Relaxed structures from a DFT study of B on O's site in Cu2O (Pn-3m)

They can include metastable forms and reference structures, such as a clean host or a free molecule. Learned potentials proposed many of the starting structures, and made any amorphous part.

A periodic cell (BCu36O17, net moment 1 μB), relaxed in DD-RSH-CAM:
54
Lattice="0 -4.2466 -8.4931 -8.4931 0 4.2466 -4.2466 8.4931 0" pbc="T T T"
O -3.25 0.973 -7.448
O -0.688 -3.012 -7.209
Cu -4.215 -2.315 -6.466
Cu -6.674 4.383 -6.511
Cu -6.305 -0.128 -6.352
Cu -4.325 2.122 -6.443
Cu -2.218 0.011 -6.278
O -9.52 3.024 -5.356
O -5.422 3.216 -5.441
O -5.301 -1.215 -5.251
O -1.154 -0.869 -5.084
Cu -4.283 4.212 -4.38
Cu -4.277 -0.053 -4.255
Cu -10.607 1.981 -4.271
Cu -6.411 2.173 -4.298
Cu -2.175 2.177 -4.313
Cu -8.512 4.186 -4.328
Cu -2.228 -2.078 -4.214
Cu -8.545 0.004 -4.201
Cu -6.437 -1.975 -3.878
B -7.941 -3.135 -3.196
O -7.418 1.109 -3.16
O -3.24 1.092 -3.224
O -7.565 5.305 -3.222
Cu -10.734 4.057 -2.588
Cu -4.296 6.256 -2.291
Cu -8.539 2.186 -2.15
Cu -6.475 4.24 -2.166
Cu -4.285 -2.069 -2.103
Cu -2.202 0.011 -2.149
Cu -6.306 0.06 -2.109
Cu -4.301 2.118 -2.145
Cu -8.182 -1.476 -1.946
O -9.649 3.279 -1.168
O -5.393 7.31 -1.235
O -5.415 3.145 -1.112
O -5.226 -0.926 -0.984
Cu -8.515 4.235 -0.063
Cu -6.368 6.29 -0.071
Cu -4.294 4.143 -0.029
Cu -10.567 6.412 -0.042
Cu -6.384 2.14 0.102
Cu -8.544 0.155 0.217
Cu -4.179 0.216 0.228
Cu -2.473 2.028 0.166
O -11.64 5.243 0.912
O -7.346 5.187 1.028
O -7.412 1.151 1.28
Cu -10.668 4.21 2.111
Cu -8.409 6.271 2.058
Cu -6.332 -0.037 2.187
Cu -8.562 2.166 2.305
O -9.719 3.179 3.305
Cu -12.426 7.95 4.086
